Relaxed structures: MnPt7

In MnPt7, every Pt atom was replaced by Ni, Cu or Pd. Each began in the structure of MnPt7, and the atoms and the lattice relaxed within its symmetry.

MnPt7 (I4/mmm), spin-polarized, relaxed in PBEsol (VASP):
{"group": "I4/mmm", "cell": {"a": 5.532, "c": 7.744}, "sites": [["Mn", "2a", 0, 0, 0], ["Pt", "2b", 0, 0, 0.5], ["Pt", "4c", 0, 0.5, 0], ["Pt", "8f", 0.25, 0.25, 0.25]]}

MnCu7 (I4/mmm), held on the lattice of MnPt7, spin-polarized, relaxed in PBEsol (VASP):
{"group": "I4/mmm", "cell": {"a": 5.532, "c": 7.744}, "sites": [["Cu", "2b", 0, 0, 0.5], ["Cu", "4c", 0, 0.5, 0], ["Cu", "8f", 0.25, 0.25, 0.25], ["Mn", "2a", 0, 0, 0]]}
